Relaxed structures: V3Sb2

In V3Sb2, a fraction x of the Sb atoms was replaced by Bi. Every composition used one cell of 10 atoms with 4 of these sites, and the atoms and the lattice relaxed.

V6BiSb3 (R3m), unstable to distortion according to a learned potential, relaxed in LDA (SIESTA):
{"group": "R3m", "cell": {"a": 5.48, "c": 19.85}, "sites": [["Bi", "3a", 0, 0, 0.899], ["Sb", "3a", 0, 0, 0.1076], ["Sb", "3a", 0, 0, 0.33], ["Sb", "3a", 0, 0, 0.669], ["V", "9b", 0.0199, 0.5099, 0.1107], ["V", "9b", 0.1775, 0.355, 0.2207]]}

V3BiSb (R-3m), relaxed in LDA (SIESTA):
{"group": "R-3m", "cell": {"a": 5.55, "c": 19.571}, "sites": [["Bi", "6c", 0, 0, 0.0983], ["Sb", "6c", 0, 0, 0.3303], ["V", "18h", 0.0221, 0.5111, 0.1127]]}

V6Bi3Sb (R3m), relaxed in LDA (SIESTA):
{"group": "R3m", "cell": {"a": 5.562, "c": 19.891}, "sites": [["Bi", "3a", 0, 0, 0.1001], ["Bi", "3a", 0, 0, 0.33], ["Bi", "3a", 0, 0, 0.9006], ["Sb", "3a", 0, 0, 0.6699], ["V", "9b", 0.0185, 0.5092, 0.1136], ["V", "9b", 0.1811, 0.3621, 0.2195]]}

V3Bi2 (R-3m), relaxed in LDA (SIESTA):
{"group": "R-3m", "cell": {"a": 5.573, "c": 20.265}, "sites": [["Bi", "6c", 0, 0, 0.1017], ["Bi", "6c", 0, 0, 0.3296], ["V", "18h", 0.027, 0.5135, 0.1145]]}
